Crystal record: IrRhNi2 (P3m1)

This crystal was derived from IrRhCo2 (P3m1; itself made from Co by substitution) by replacing Co by Ni.

PBE: plane-wave DFT (VASP), gave the structure
MACE-MPA-0: machine-learned potential, relaxed for itself

Computing times, on virtual CPUs of a shared server
Method | k-points | One run
PBE (VASP) | 15×15×4 | 2.8 min on 1 CPU
MACE-MPA-0 | n/a | under 1 s on 1 CPU
One run is the wall time to compute the 4-atom cell from scratch, at fixed geometry with those k-points, plus any analysis of its bands, orbitals and charges, which differs between methods.

The plasma energy is the unscreened one, from the bands' slopes on the Fermi surface, which was sampled on a fine grid of its own, and not on the k-mesh. It is not the plasmon's energy, which is shifted by transitions between bands. Among metals that have been measured, Drude fits to optical data mostly come within 10% of such values for simple and noble metals. They are up to about 40% lower for transition metals and their compounds, and lower still for strongly correlated ones. The mean over directions is a root mean square. Spin-orbit coupling can matter with Ir: in tests on metals with 5d elements, it lowered the plasma energy by 5% typically and 17% at most. Bulk IrRhNi2 was computed with parallel spins. At its relaxed geometry under PBE, the lower of two antiparallel starts ends within 15 meV per magnetic atom, so the true order is left open.

The crystal is trigonal (P3m1). Its primitive cell in fractional coordinates:
a, b, c = 2.672, 2.672, 8.326 Å; α, β, γ = 90°, 90°, 120°
Ni 0.6667 0.3333 0.3834
Ni 0.3333 0.6667 0.6173
Rh 0.3333 0.6667 0.1331
Ir 0.6667 0.3333 0.8661

Property | PBE | MACE-MPA-0
Formation energy (eV/atom) | 0.081 | 0.072
Spin moment per atom (μB) | 0.28 | n/a
Volume per atom (Å³) | 12.87 | 12.85
Drude plasma energy (mean over directions), in eV | 5.49 | n/a

It has no band gap in PBE, and the states at the Fermi level are mainly Ni d and Rh d.

At 0 K, MACE-MPA-0 finds no imaginary vibration in a supercell of 64 atoms. In PBE it is unstable against its elements.